Relaxed structures: TiBiFe2O6

In TiBiFe2O6, every Ti atom was replaced by Al or Ru. Each began in the structure of TiBiFe2O6, and the atoms and the lattice relaxed within its symmetry.

AlBiFe2O6 (R3), spin-polarized, relaxed in PBEsol (VASP):
{"group": "R3", "cell": {"a": 5.198, "c": 13.855}, "sites": [["Al", "3a", 0, 0, 0.0182], ["Bi", "3a", 0, 0, 0.4946], ["Fe", "3a", 0, 0, 0.2274], ["Fe", "3a", 0, 0, 0.7134], ["O", "9b", 0.003, 0.3281, 0.6216], ["O", "9b", 0.0962, 0.7351, 0.7785]]}

AlBiFe2O6 (R3), held on the lattice of TiBiFe2O6, spin-polarized, relaxed in PBEsol (VASP):
{"group": "R3", "cell": {"a": 5.27, "c": 14.054}, "sites": [["Al", "3a", 0, 0, 0.0188], ["Bi", "3a", 0, 0, 0.4971], ["Fe", "3a", 0, 0, 0.2281], ["Fe", "3a", 0, 0, 0.715], ["O", "9b", 0.002, 0.3294, 0.6213], ["O", "9b", 0.0923, 0.7304, 0.777]]}
